Crystal record: Ca2Hg6S5Se3 (P3m1)

This crystal was built from Mg2Zn6S5Se3 (P3m1; itself made from ZnS by substitution) by replacing Zn by Hg, then replacing Mg by Ca.

Method
Structure relaxed by r2SCAN in the program VASP. Also run on that structure: the hybrid HSE06 (VASP). Relaxed separately: PBEsol (VASP) and the machine-learned potential PET-OMat-S+D3(BJ).

Computing times, on virtual CPUs of a shared Intel Xeon server
Method | k-points | One run
r2SCAN (VASP) | 7×7×1 | 7.7 min on 6 CPUs
PBEsol (VASP) | 7×7×1 | 3.6 min on 2 CPUs
HSE06 (VASP) | 4×4×1 | 9.1 min on 16 CPUs
PET-OMat-S+D3(BJ) | n/a | under 1 s on 1 CPU
One run is the wall time to compute the 16-atom cell from scratch, at fixed geometry with those k-points, plus any analysis of its bands, orbitals and charges, which differs between methods.

Spin-orbit coupling is left out of the properties listed below, though the crystal holds Hg. The formation energy's elemental references include the S8 molecule.

Structure
The crystal is trigonal (P3m1). Its primitive cell in fractional coordinates:
a, b, c = 4.334, 4.334, 28.206 Å; α, β, γ = 90°, 90°, 120°
Ca 0.3333 0.6667 0.1294
Ca 0.3333 0.6667 0.3771
S 0.3333 0.6667 0.2269
S 0.6667 0.3333 0.3452
S 0.3333 0.6667 0.839
S 0.3333 0.6667 0.4746
S 0.6667 0.3333 0.7206
Hg 0.3333 0.6667 0.7471
Hg 0 0 0.9938
Hg 0.6667 0.3333 0.8655
Hg 0.6667 0.3333 0.2544
Hg 0 0 0.5014
Hg 0.6667 0.3333 0.6292
Se 0 0 0.5967
Se 0.6667 0.3333 0.9609
Se 0 0 0.0886

Stability
At 0 K, PET-OMat-S+D3(BJ) finds a vibration that is very soft or unstable.

Properties
Band gap (eV): r2SCAN gives 0.00, HSE06 gives 0.43, PBEsol gives 0.00
Formation energy (eV/atom): r2SCAN gives −0.654, PBEsol gives −0.568, PET-OMat-S+D3(BJ) gives −0.585
Volume per atom (Å³): r2SCAN gives 28.68, PBEsol gives 27.93, PET-OMat-S+D3(BJ) gives 28.33

It has no band gap in r2SCAN. VdW-DF2 in the program VASP disagrees on the volume per atom, giving 32.06 Å³.